Relaxed structures from a DFT study of interstitial Ta in Si3N4 (P31c)

They can include metastable forms and reference structures, such as a clean host or a free molecule. Learned potentials proposed many of the starting structures, and made any amorphous part.

A periodic cell (N96Si72Ta, charge -1), relaxed in r2SCAN:
169
Lattice="0 13.4278 0 11.6288 6.7139 0 -3.8763 6.7139 -11.2395" pbc="T T T"
Si -2.292 10.56 -11.233
Si 3.682 12.901 -11.236
Si -1.347 16.888 -11.226
Si 6.414 16.882 -11.232
Si -0.196 19.617 -11.204
Si 7.553 19.608 -11.228
Si 5.468 23.974 -11.228
N -2.659 8.875 -11.01
N 1.268 11.343 -11.029
N -2.432 13.408 -11.012
N 5.33 13.415 -11.02
N 1.202 15.574 -11.024
N 5.137 18.039 -11.016
N -2.613 18.058 -11.008
N 1.458 20.129 -11.022
N 5.102 22.289 -11.014
N 2.727 9.346 -9.73
N -1.665 11.109 -9.698
N 2.869 13.162 -9.722
N -1.157 16.064 -9.698
N 6.6 16.055 -9.704
N 2.226 17.8 -9.729
N 6.741 19.844 -9.702
N -0.999 19.858 -9.669
N 6.083 24.545 -9.699
Si 1.343 12.343 -9.603
Si -1.607 12.849 -9.583
Si 6.137 12.855 -9.586
N 0.01 13.444 -9.607
N 7.768 13.436 -9.585
Si 0.315 15.143 -9.591
Si 8.065 15.135 -9.6
Si -2.534 19.04 -9.574
Si 5.214 19.024 -9.585
Si 2.282 19.526 -9.624
N 3.896 20.143 -9.595
Si 4.193 21.85 -9.592
N 3.891 15.674 -8.755
N 7.764 22.383 -8.732
N 0.033 8.949 -8.534
Si 1.647 9.663 -8.396
Si -1.372 9.99 -8.398
Si 3.663 13.991 -8.416
Si -2.296 16.325 -8.413
Si 5.456 16.312 -8.421
Si 2.532 16.686 -8.431
Si 7.543 20.697 -8.417
Si 6.408 23.415 -8.414
Si -0.161 7.219 -8.34
N -2.647 8.829 -8.212
N 1.272 11.335 -8.24
N -2.448 13.441 -8.207
N 5.303 13.459 -8.219
N 1.242 15.546 -8.206
N -2.666 18.014 -8.198
N 5.11 18.003 -8.204
N 1.441 20.029 -8.235
N 5.136 22.246 -8.213
N 2.378 8.957 -6.996
N -1.103 6.922 -6.878
Si 2.24 7.257 -6.858
N -1.186 10.81 -6.876
N 6.594 10.805 -6.887
N 2.868 13.784 -6.904
N -1.676 15.732 -6.889
N 6.058 15.734 -6.879
N 2.73 17.509 -6.898
N 6.727 20.444 -6.896
Si 8.052 11.736 -6.776
N 0.004 13.372 -6.789
N 7.715 13.437 -6.765
Si -1.588 13.978 -6.789
Si 1.302 14.509 -6.788
Si 9.039 14.547 -6.8
Si 4.204 18.426 -6.783
N 3.885 20.108 -6.779
Si 5.184 21.259 -6.777
Si 0.463 11.567 -6.686
Si 6.063 13.981 -6.749
Ta 0.184 8.967 -6.119
N 3.845 11.116 -5.925
N 0.019 17.895 -5.918
N 7.738 17.912 -5.92
Si -0.242 6.133 -5.587
Si 2.312 10.17 -5.573
Si 5.413 10.536 -5.62
Si 3.46 12.774 -5.583
Si -1.347 16.866 -5.619
Si 6.39 16.869 -5.613
Si 1.59 17.23 -5.623
Si 9.305 17.294 -5.596
Si 7.538 19.609 -5.615
N 1.387 6.783 -5.395
N 5.139 8.829 -5.386
N 9.003 11.315 -5.399
N 1.63 11.875 -5.425
N 5.225 13.358 -5.402
N 1.209 15.556 -5.398
N 9.043 15.567 -5.385
N 5.12 18.024 -5.383
N 9.183 20.126 -5.398
N -1.151 2.653 -4.073
N -1.031 6.379 -4.051
N 6.065 11.118 -4.083
N 6.628 16.061 -4.082
N 2.197 17.861 -4.101
N 9.933 17.865 -4.068
N 6.736 19.85 -4.083
Si 2.256 6.175 -3.979
N 3.884 6.738 -3.974
Si 4.215 8.447 -3.977
N 2.787 9.386 -4.017
Si 9.052 12.3 -3.97
Si 6.089 12.856 -3.998
N 7.746 13.433 -3.979
Si 8.09 15.124 -3.968
Si 0.322 15.174 -3.958
Si 5.199 19.044 -3.978
Si 10.013 19.601 -3.966
Si 1.39 12.472 -3.873
N 2.923 13.233 -3.947
N -0.007 13.495 -3.897
N 0.016 8.962 -3.233
N 7.769 8.965 -3.117
N 3.918 15.735 -3.075
Si -0.21 7.27 -2.812
Si 7.539 7.281 -2.804
Si 1.599 9.638 -2.822
Si 9.333 9.617 -2.8
Si 6.414 10.001 -2.814
Si 5.494 16.361 -2.795
Si 2.545 16.746 -2.803
Si 10.297 16.723 -2.818
Si 3.732 14.057 -2.735
N 1.431 6.756 -2.587
N 5.156 8.829 -2.583
N 1.193 11.319 -2.598
N 8.962 11.3 -2.578
N 5.354 13.494 -2.571
N 9.032 15.547 -2.592
N 1.268 15.588 -2.576
N 5.12 18.047 -2.581
N 9.181 20.183 -2.578
N 2.727 4.137 -1.27
N 6.742 7.035 -1.27
N 9.958 9.044 -1.271
N 2.149 9.053 -1.259
N 6.602 10.821 -1.277
N 10.639 13.772 -1.266
N 6.11 15.77 -1.271
N 10.5 17.51 -1.27
Si 4.209 5.044 -1.165
N 3.884 6.741 -1.168
Si 2.253 7.318 -1.159
Si 10.02 7.31 -1.163
Si 5.21 7.85 -1.164
Si 0.328 11.744 -1.154
Si 8.074 11.735 -1.157
N 7.791 13.441 -1.154
N 2.892 13.8 -1.218
Si 6.169 14.033 -1.156
Si 1.343 14.581 -1.154
Si 9.098 14.567 -1.156
N 0.026 13.45 -1.144
N 0.01 4.493 -0.305
N 3.884 11.211 -0.298
N 7.782 17.928 -0.313
Si 5.456 10.538 -0.008
Si 6.427 16.901 0.001

A periodic cell (N96Si72Ta, charge -3), relaxed in r2SCAN:
169
Lattice="0 13.4278 0 11.6288 6.7139 0 -3.8763 6.7139 -11.2395" pbc="T T T"
Si 3.646 12.875 -11.216
Si 6.35 16.832 -11.213
Si -1.35 16.872 -11.233
Si 1.559 17.269 -11.213
Si -0.227 19.57 -11.228
Si 7.552 19.613 -11.15
Si 2.513 23.589 -11.213
Si 5.432 23.961 -11.219
N -2.546 8.764 -11.061
Si -2.253 10.46 -11.133
N 1.261 11.348 -11.014
N 5.292 13.387 -11.026
N -2.469 13.527 -11.016
N 1.212 15.58 -11.019
N -2.654 17.995 -11.014
N 5.075 18.003 -11.038
N 1.402 20.12 -11.026
N 5.063 22.274 -11.011
N -1.411 11.223 -9.814
N 6.568 15.831 -9.845
N 2.698 9.343 -9.689
Si -1.609 12.898 -9.651
N 2.853 13.147 -9.695
N -1.144 16.071 -9.687
N 2.128 17.854 -9.691
N -1.021 19.763 -9.716
N 6.632 19.936 -9.688
N 6.056 24.54 -9.699
Si 1.307 12.339 -9.573
Si 6.149 12.876 -9.59
N 7.759 13.427 -9.606
N 0.02 13.508 -9.566
Si 0.372 15.191 -9.551
Si 8.198 15.236 -9.554
Si -2.581 19.027 -9.594
Si 2.197 19.595 -9.554
N 3.848 20.135 -9.599
Si 4.154 21.814 -9.591
Si 5.184 18.9 -9.528
Ta 7.802 17.814 -9.011
N -0.067 9.034 -8.742
N 3.989 15.691 -8.725
N 7.746 22.387 -8.723
Si -0.455 7.375 -8.4
Si 1.5 9.616 -8.435
Si -1.624 9.982 -8.416
Si 3.695 14.037 -8.434
Si -2.306 16.331 -8.426
Si 5.649 16.561 -8.407
Si 2.717 16.809 -8.393
Si 7.481 20.72 -8.4
Si 6.374 23.412 -8.426
N -2.268 8.245 -8.258
N 1.243 11.326 -8.191
N -2.516 13.361 -8.208
N 5.297 13.396 -8.191
N 1.334 15.59 -8.199
N -2.683 18.001 -8.191
N 4.496 18.005 -8.226
N 1.325 20.228 -8.211
N 5.096 22.252 -8.204
N 2.126 9.046 -6.883
N 6.57 10.768 -6.88
N 2.859 13.743 -6.896
N -1.713 15.705 -6.9
N 6.68 20.464 -6.864
N -0.986 6.91 -6.754
Si 2.15 7.313 -6.791
N -1.134 10.774 -6.84
Si 0.304 11.708 -6.794
Si 8.035 11.688 -6.77
N -0.007 13.424 -6.789
Si -1.644 13.963 -6.79
Si 6.099 13.999 -6.785
Si 1.329 14.56 -6.811
N 6.019 15.711 -6.835
N 2.617 17.503 -6.762
Si 5.132 21.268 -6.774
N 7.712 13.365 -6.707
Si 9.105 14.389 -6.698
Si 4.027 18.476 -6.689
N 3.793 20.191 -6.711
N 7.737 17.896 -5.973
N 3.858 11.178 -5.921
N -0.04 17.838 -5.833
Si 2.499 10.152 -5.62
Si 5.423 10.528 -5.606
Si 3.639 12.871 -5.628
Si -1.396 16.819 -5.598
Si 6.371 16.857 -5.626
Si 9.317 17.217 -5.636
Si 7.503 19.58 -5.613
Si -0.197 6.091 -5.529
Si 1.513 17.186 -5.538
N 1.419 6.662 -5.356
N 5.062 8.846 -5.379
N 1.239 11.318 -5.391
N 8.958 11.265 -5.374
N 5.279 13.38 -5.388
N 1.175 15.503 -5.373
N 8.926 15.533 -5.408
N 5.11 18.054 -5.401
N 9.151 20.101 -5.396
N -1.204 2.558 -4.079
N 2.693 9.323 -4.084
N 6.043 11.101 -4.075
N 2.836 13.107 -4.087
N 6.588 16.073 -4.062
N 9.883 17.795 -4.069
N 6.72 19.811 -4.066
N -1.036 6.354 -4.016
Si 4.164 8.403 -3.965
Si 1.303 12.291 -3.973
Si 9.047 12.28 -3.96
Si 6.11 12.837 -3.976
N -0.034 13.386 -3.968
N 7.741 13.416 -3.957
Si 0.28 15.08 -3.965
Si 8.044 15.122 -3.968
N 2.15 17.802 -4.029
Si 5.184 19.008 -3.953
Si 9.966 19.528 -3.967
Si 2.24 6.109 -3.946
N 3.867 6.698 -3.936
N -0.018 8.931 -3.099
N 7.716 8.934 -3.118
N 3.867 15.647 -3.105
Si -0.237 7.241 -2.763
Si 7.517 7.248 -2.789
Si 1.554 9.598 -2.806
Si 9.289 9.58 -2.809
Si 6.371 9.976 -2.796
Si 3.654 13.952 -2.812
Si 5.434 16.316 -2.787
Si 2.506 16.671 -2.771
Si 10.253 16.679 -2.795
N 1.416 6.732 -2.571
N 5.097 8.813 -2.581
N 1.181 11.277 -2.591
N 8.923 11.265 -2.588
N 5.303 13.451 -2.592
N 1.233 15.496 -2.6
N 8.987 15.511 -2.579
N 5.064 17.999 -2.572
N 9.157 20.149 -2.582
N 2.7 4.072 -1.265
N 6.71 7.014 -1.264
N 2.199 9.043 -1.289
N 9.931 9.023 -1.307
N 6.558 10.81 -1.28
N 2.846 13.66 -1.309
N 6.05 15.744 -1.258
N 10.45 17.501 -1.267
Si 2.244 7.317 -1.167
Si 9.996 7.292 -1.153
Si 0.294 11.705 -1.154
Si 8.033 11.716 -1.161
N -0.013 13.402 -1.178
N 7.737 13.42 -1.166
N 10.595 13.711 -1.235
Si 6.109 14.004 -1.151
Si 1.331 14.493 -1.183
Si 4.158 5.001 -1.137
N 3.862 6.711 -1.145
Si 5.179 7.835 -1.143
Si 9.062 14.526 -1.14
N 3.867 11.177 -0.345
N 7.743 17.901 -0.305
N 0.009 4.459 -0.147

A periodic cell (N96Si72Ta, charge -2, atomic moments summing to 0.6 μB), relaxed in r2SCAN:
169
Lattice="0 13.4278 0 11.6288 6.7139 0 -3.8763 6.7139 -11.2395" pbc="T T T"
Si -0.227 19.604 -11.236
N 1.276 11.323 -11.038
N -2.493 13.416 -11.036
N 5.313 13.401 -11.029
N 1.217 15.593 -11.032
N -2.625 18.036 -11.028
N 5.006 18.01 -10.993
N 1.425 20.121 -11.019
N 5.082 22.3 -11.044
N -2.695 8.856 -10.941
Si -2.787 10.717 -10.659
Ta -0.574 10.086 -10.553
N 6.513 15.965 -9.751
N 6.633 19.968 -9.779
N 2.79 9.39 -9.713
Si -1.595 12.574 -9.66
N 2.865 13.125 -9.716
N -1.135 16.088 -9.712
N 2.18 17.83 -9.716
N -1.025 19.817 -9.7
N 6.053 24.532 -9.704
Si 1.299 12.327 -9.575
Si 6.117 12.833 -9.593
N 7.742 13.382 -9.571
N 0.027 13.46 -9.612
Si 0.313 15.131 -9.603
Si -2.551 19.001 -9.584
Si 5.18 19.049 -9.608
Si 2.24 19.562 -9.584
N 3.857 20.163 -9.592
Si 4.216 21.855 -9.602
Si 8.025 15.085 -9.544
N 8.458 18.025 -9.072
N 0.163 8.841 -8.939
N 3.871 15.67 -8.736
N 7.765 22.377 -8.746
Si -1.864 10.351 -8.45
Si 7.601 20.652 -8.488
Si -0.191 7.275 -8.443
Si 1.596 9.599 -8.447
Si 3.661 13.981 -8.434
Si -2.286 16.283 -8.429
Si 5.445 16.325 -8.44
Si 2.523 16.708 -8.434
Si 6.421 23.401 -8.434
N -2.343 13.567 -8.29
N -2.704 8.788 -8.152
N 1.307 11.297 -8.179
N 5.303 13.447 -8.209
N 1.248 15.558 -8.21
N -2.658 17.986 -8.204
N 5.091 18.017 -8.23
N 1.43 20.076 -8.167
N 5.134 22.261 -8.21
N -0.997 7.033 -6.896
N 2.201 9.011 -6.904
N -1.19 10.818 -6.863
N 6.601 10.804 -6.902
N 2.864 13.745 -6.897
N 6.061 15.743 -6.905
N -1.654 15.759 -6.884
N 2.732 17.521 -6.899
N 6.763 20.43 -6.94
Si 2.266 7.278 -6.793
Si 0.303 11.698 -6.818
Si 8.079 11.715 -6.784
N 0.032 13.415 -6.784
N 7.764 13.411 -6.752
Si -1.592 14.015 -6.835
Si 6.139 14.007 -6.789
Si 1.324 14.549 -6.796
Si 9.091 14.546 -6.771
Si 4.206 18.439 -6.802
N 3.904 20.139 -6.786
Si 5.233 21.252 -6.807
N 3.878 11.191 -5.934
N 0.019 17.913 -5.926
N 7.773 17.897 -5.879
Si 7.572 19.6 -5.654
Si -0.192 6.174 -5.628
Si 2.522 10.151 -5.636
Si 5.45 10.537 -5.635
Si 3.661 12.881 -5.624
Si -1.328 16.877 -5.617
Si 6.417 16.867 -5.629
Si 9.345 17.248 -5.579
Si 1.589 17.252 -5.621
N 1.448 6.699 -5.395
N 5.104 8.846 -5.417
N 1.236 11.3 -5.406
N 9.014 11.313 -5.393
N 5.305 13.409 -5.405
N 1.219 15.565 -5.405
N 8.99 15.556 -5.374
N 5.143 18.032 -5.42
N 9.208 20.132 -5.43
N -1.142 2.635 -4.078
N -1.014 6.416 -4.099
N 2.728 9.338 -4.096
N 6.067 11.124 -4.104
N 2.855 13.12 -4.088
N 6.601 16.026 -4.106
N 2.211 17.83 -4.102
N 9.956 17.846 -4.061
N 6.751 19.894 -4.136
Si 2.27 6.13 -3.976
N 3.904 6.712 -3.985
Si 4.201 8.416 -3.993
Si 1.319 12.305 -3.992
Si 9.083 12.315 -3.977
Si 6.127 12.857 -3.98
N 0.014 13.439 -3.975
N 7.762 13.43 -3.962
Si 0.335 15.141 -3.971
Si 8.076 15.132 -3.976
Si 5.246 19.042 -4.017
Si 10.012 19.581 -3.998
N 3.911 15.665 -3.205
N 0.009 8.969 -3.134
N 7.757 8.975 -3.144
Si -0.203 7.278 -2.83
Si 7.543 7.286 -2.833
Si 1.587 9.609 -2.81
Si 9.327 9.619 -2.819
Si 6.402 10.002 -2.829
Si 3.659 14.005 -2.822
Si 5.466 16.34 -2.835
Si 2.569 16.711 -2.813
Si 10.29 16.717 -2.801
N 1.439 6.757 -2.611
N 5.131 8.845 -2.61
N 1.225 11.304 -2.593
N 8.958 11.307 -2.587
N 5.298 13.448 -2.591
N 1.269 15.56 -2.594
N 8.991 15.578 -2.592
N 5.252 18.051 -2.629
N 9.183 20.176 -2.61
N 2.927 4.067 -1.382
Si 4.256 5.073 -1.269
N 6.738 7.048 -1.291
N 2.197 9.031 -1.281
N 9.894 9.021 -1.286
N 6.573 10.832 -1.304
N 2.862 13.8 -1.259
N 10.587 13.773 -1.322
N 6.051 15.755 -1.278
N 10.489 17.54 -1.273
N 3.897 6.753 -1.191
Si 10.002 7.295 -1.177
Si 5.202 7.87 -1.173
Si 8.041 11.746 -1.174
Si 0.332 11.754 -1.172
N 0.012 13.457 -1.169
N 7.748 13.451 -1.169
Si 6.115 14.017 -1.166
Si 9.066 14.573 -1.184
Si 2.238 7.279 -1.15
Si 1.313 14.626 -1.135
N 11.432 11.235 -0.411
N 7.775 17.935 -0.357
N 3.871 11.21 -0.343
Si 7.542 6.188 -0.008
Si 10.158 10.149 -0.006
Si 2.53 10.162 -0.006
Si 5.442 10.56 -0.012
Si 11.367 12.935 -0.024
Si 6.463 16.881 -0.011
Si 9.336 17.268 -0.008

A periodic cell (N96Si72Ta, atomic moments summing to 0.6 μB), relaxed in r2SCAN:
169
Lattice="0 13.4278 0 11.6288 6.7139 0 -3.8763 6.7139 -11.2395" pbc="T T T"
Si 3.655 12.882 -11.236
Si -1.333 16.917 -11.22
Si 2.532 23.591 -11.235
N -2.682 8.873 -11.021
N 1.258 11.325 -11.012
N -2.436 13.411 -11.024
N 5.298 13.398 -11.014
N 1.225 15.592 -11.019
N 5.133 18.04 -11.018
N -2.623 18.06 -11.025
N 1.425 20.144 -11.024
N 5.07 22.3 -11.016
N 2.715 9.345 -9.703
N -1.723 11.129 -9.701
N 2.85 13.14 -9.707
N -1.146 16.078 -9.695
N 6.606 16.089 -9.696
N 2.199 17.846 -9.705
N 6.752 19.811 -9.698
N -1.028 19.866 -9.714
N 6.067 24.547 -9.713
Si 1.32 12.324 -9.594
Si -1.628 12.864 -9.588
Si 6.122 12.851 -9.593
N 0.002 13.447 -9.589
N 7.747 13.447 -9.598
Si 8.063 15.146 -9.59
Si 0.321 15.151 -9.599
Si -2.559 19.047 -9.605
Si 5.2 19.031 -9.591
Si 2.252 19.581 -9.603
N 3.884 20.154 -9.6
Si 4.187 21.856 -9.596
N -0.002 8.975 -8.746
N 3.877 15.682 -8.735
N 7.754 22.386 -8.744
Si -0.216 7.288 -8.438
Si 1.57 9.628 -8.432
Si -1.357 10.001 -8.424
Si 3.66 13.991 -8.432
Si -2.305 16.337 -8.429
Si 5.447 16.337 -8.422
Si 2.526 16.718 -8.422
Si 7.539 20.698 -8.425
Si 6.394 23.415 -8.443
N -2.629 8.838 -8.21
N 1.202 11.312 -8.212
N -2.445 13.471 -8.205
N 5.301 13.465 -8.215
N 1.248 15.557 -8.21
N -2.679 18.026 -8.227
N 5.071 18.019 -8.205
N 1.427 20.183 -8.221
N 5.125 22.253 -8.215
N -1.02 7.025 -6.91
N 2.193 9.05 -6.907
N -1.164 10.818 -6.894
N 6.557 10.824 -6.925
N 2.853 13.733 -6.906
N -1.691 15.769 -6.893
N 6.061 15.757 -6.894
N 2.693 17.537 -6.879
N 6.732 20.455 -6.893
Si 2.259 7.321 -6.805
Si 0.31 11.736 -6.783
Si 8.021 11.741 -6.828
N 0 13.438 -6.784
N 7.744 13.444 -6.796
Si -1.625 14.03 -6.779
Si 6.117 14.024 -6.787
Si 1.324 14.544 -6.803
Si 9.071 14.553 -6.788
Si 4.178 18.452 -6.779
N 3.881 20.153 -6.792
Si 5.2 21.271 -6.785
N 3.871 11.2 -5.931
N 7.752 17.909 -5.923
N -0.03 17.915 -5.712
Si -0.207 6.229 -5.596
Si 2.525 10.162 -5.616
Si 5.439 10.544 -5.627
Si 3.652 12.883 -5.621
Si -1.436 16.878 -5.568
Si 6.4 16.876 -5.612
Si 1.571 17.226 -5.579
Si 9.324 17.253 -5.611
Si 7.538 19.598 -5.616
N 1.437 6.73 -5.424
N 5.086 8.857 -5.402
N 1.246 11.319 -5.404
N 8.897 11.29 -5.438
N 5.293 13.417 -5.406
N 1.236 15.542 -5.412
N 8.958 15.563 -5.403
N 5.112 18.03 -5.396
N 9.183 20.119 -5.401
N -1.11 6.508 -4.131
N 2.72 9.347 -4.087
N 6.057 11.118 -4.092
N 2.848 13.126 -4.085
N -1.241 15.906 -4.117
N 6.588 16.046 -4.086
N 9.952 17.825 -4.085
N 6.728 19.844 -4.085
Si 2.217 6.177 -3.971
N 3.882 6.718 -3.988
Si 4.184 8.418 -3.978
Si 1.32 12.294 -3.97
Si 9.058 12.277 -4.035
Si 6.115 12.853 -3.983
N 0.019 13.425 -3.966
N 7.74 13.419 -3.976
Si 0.32 15.133 -4.006
Si 8.065 15.122 -3.975
N 2.167 17.842 -4.04
Si 5.192 19.032 -3.978
Si 10.014 19.561 -3.975
Ta -0.127 4.529 -3.26
N -0.002 8.911 -3.088
N 7.744 8.964 -3.109
N 3.875 15.669 -3.117
Si -0.173 7.17 -2.763
Si 7.534 7.271 -2.809
Si 1.569 9.57 -2.795
Si 9.326 9.571 -2.782
Si 6.39 9.995 -2.813
Si 3.662 13.978 -2.814
Si 5.453 16.327 -2.807
Si 2.555 16.714 -2.772
Si 10.291 16.681 -2.812
N 1.572 6.931 -2.588
N 5.118 8.839 -2.59
N 1.206 11.275 -2.594
N 9.049 11.305 -2.583
N 5.299 13.452 -2.59
N 1.188 15.629 -2.574
N 8.981 15.557 -2.589
N 5.086 18.015 -2.59
N 9.174 20.162 -2.594
N 6.74 7.034 -1.272
N 6.614 10.833 -1.291
N 2.834 13.765 -1.288
N 6.064 15.753 -1.275
N 10.473 17.526 -1.282
N 2.75 4.102 -1.248
Si 4.213 5.036 -1.157
Si 9.99 7.274 -1.161
Si 5.219 7.859 -1.16
N 9.9 9.002 -1.236
N 2.218 9.083 -1.238
Si 0.317 11.728 -1.176
Si 8.09 11.749 -1.166
N -0.002 13.434 -1.169
N 7.759 13.443 -1.168
N 10.602 13.8 -1.224
Si 6.128 14.019 -1.172
Si 1.295 14.571 -1.163
Si 9.067 14.58 -1.163
N 3.917 6.735 -1.132
Si 2.309 7.362 -1.122
N -0.006 4.487 -0.438
N 3.896 11.227 -0.306
N 7.753 17.914 -0.315
Si 1.575 3.842 -0.004
Si 10.272 10.156 -0.001
Si 5.466 10.565 -0.004
Si 3.654 12.911 -0.006
Si 11.418 12.904 -0.008
Si 9.326 17.265 -0.008

A periodic cell (N96Si72Ta, charge +2, atomic moments summing to 0.7 μB), relaxed in r2SCAN:
169
Lattice="0 13.4278 0 11.6288 6.7139 0 -3.8763 6.7139 -11.2395" pbc="T T T"
N -2.681 8.862 -11.024
N 1.263 11.316 -11.02
N -2.46 13.384 -11.029
N 5.293 13.394 -11.024
N 1.206 15.568 -11.032
N -2.627 18.025 -11.035
N 5.138 18.031 -11.028
N 1.418 20.114 -11.032
N 5.07 22.29 -11.02
N 2.71 9.331 -9.709
N -1.737 11.113 -9.709
N 2.849 13.128 -9.711
N -1.163 16.044 -9.722
N 6.613 16.087 -9.712
N 2.187 17.826 -9.717
N -1.03 19.838 -9.722
N 6.748 19.792 -9.709
N 6.067 24.538 -9.712
Si 1.323 12.309 -9.598
Si -1.631 12.848 -9.597
Si 6.121 12.842 -9.601
N -0.001 13.424 -9.606
N 7.749 13.429 -9.605
Si 0.311 15.127 -9.61
Si 8.064 15.129 -9.595
Si -2.561 19.021 -9.612
Si 5.191 19.019 -9.596
Si 2.246 19.56 -9.609
N 3.877 20.142 -9.604
Si 4.182 21.846 -9.597
N -0.007 8.954 -8.75
N 3.878 15.67 -8.745
N 7.751 22.373 -8.749
Si -0.221 7.267 -8.448
Si 1.565 9.609 -8.439
Si -1.359 9.987 -8.431
Si 3.662 13.979 -8.44
Si -2.308 16.317 -8.448
Si 5.448 16.323 -8.432
Si 2.522 16.699 -8.439
Si 7.534 20.686 -8.432
Si 6.397 23.407 -8.441
N -2.63 8.821 -8.214
N 1.203 11.293 -8.22
N -2.45 13.456 -8.217
N 5.303 13.453 -8.222
N 1.24 15.543 -8.221
N -2.664 18.006 -8.222
N 5.072 18.006 -8.215
N 1.419 20.158 -8.221
N 5.121 22.25 -8.219
N -1.026 7.007 -6.902
N 2.184 9.034 -6.908
N -1.165 10.81 -6.904
N 6.584 10.806 -6.912
N 2.855 13.724 -6.912
N -1.681 15.75 -6.902
N 6.069 15.744 -6.905
N 2.697 17.526 -6.892
N 6.724 20.441 -6.903
Si 2.254 7.306 -6.813
Si 0.31 11.723 -6.797
Si 8.045 11.729 -6.817
N -0.001 13.425 -6.792
N 7.75 13.428 -6.79
Si -1.625 14.004 -6.796
Si 6.12 14.011 -6.798
Si 1.325 14.528 -6.816
Si 9.064 14.547 -6.794
Si 4.183 18.443 -6.793
N 3.874 20.142 -6.789
Si 5.196 21.261 -6.795
N 3.874 11.188 -5.931
N 7.754 17.902 -5.934
N -0.003 17.899 -5.68
Si -0.209 6.209 -5.619
Si 2.52 10.157 -5.63
Si 5.447 10.537 -5.631
Si 3.655 12.876 -5.63
Si -1.409 16.855 -5.616
Si 6.399 16.871 -5.63
Si 1.601 17.204 -5.598
Si 9.326 17.248 -5.625
Si 7.538 19.59 -5.629
N 1.43 6.713 -5.413
N 5.09 8.849 -5.411
N 1.24 11.314 -5.41
N 8.966 11.306 -5.417
N 5.297 13.41 -5.412
N 1.232 15.534 -5.42
N 8.976 15.554 -5.402
N 5.107 18.02 -5.404
N 9.178 20.135 -5.404
N 2.709 9.323 -4.099
N 6.07 11.114 -4.097
N 2.846 13.127 -4.097
N 6.599 16.046 -4.098
N 9.944 17.834 -4.095
N 6.725 19.826 -4.097
N -1.164 2.639 -4.043
Si 2.268 6.18 -4.001
N -1.015 6.36 -4.039
N 3.888 6.722 -3.978
Si 4.192 8.428 -3.991
Si 1.318 12.307 -3.99
Si 9.023 12.287 -4.003
Si 6.113 12.847 -3.991
N 0.006 13.442 -3.973
N 7.748 13.427 -3.976
Si 0.346 15.135 -4
Si 8.069 15.134 -3.983
N 2.17 17.835 -4.037
Si 5.199 19.014 -3.985
Si 10.001 19.567 -3.984
Ta 0.022 4.443 -3.14
N 7.706 8.937 -3.138
N 0.003 8.963 -3.135
N 3.903 15.643 -3.138
Si 7.513 7.244 -2.813
Si -0.254 7.312 -2.772
Si 9.254 9.536 -2.785
Si 1.576 9.622 -2.824
Si 6.366 9.987 -2.819
Si 3.67 13.954 -2.822
Si 5.473 16.311 -2.812
Si 2.617 16.69 -2.772
Si 10.276 16.715 -2.814
N 1.363 6.633 -2.583
N 5.095 8.836 -2.59
N 1.212 11.301 -2.599
N 9.064 11.275 -2.583
N 5.305 13.433 -2.594
N 9.006 15.542 -2.602
N 1.203 15.654 -2.572
N 5.078 17.995 -2.603
N 9.17 20.177 -2.605
N 2.765 4.077 -1.252
N 6.711 7.011 -1.284
N 2.174 9.004 -1.301
N 9.903 9.004 -1.265
N 6.613 10.81 -1.297
N 2.836 13.751 -1.299
N 6.075 15.735 -1.282
N 10.469 17.531 -1.284
Si 4.221 5.018 -1.161
N 3.869 6.709 -1.177
Si 2.24 7.272 -1.165
Si 9.989 7.269 -1.165
Si 5.185 7.838 -1.172
Si 0.316 11.731 -1.174
Si 8.081 11.731 -1.164
N 0 13.437 -1.177
N 7.759 13.424 -1.177
N 10.591 13.784 -1.247
Si 6.124 14 -1.171
Si 1.306 14.564 -1.161
Si 9.05 14.574 -1.161
N 0.001 4.473 -0.517
N 3.875 11.188 -0.335
N 7.752 17.904 -0.323
Si 1.585 3.821 -0.011
Si 7.523 6.158 -0.003
Si 2.525 10.145 -0.019
Si 10.268 10.144 -0.015
Si 5.452 10.541 -0.014
Si 3.647 12.877 -0.017
Si 11.399 12.886 -0.013
Si 6.411 16.863 -0.001
Si 9.324 17.26 -0.004
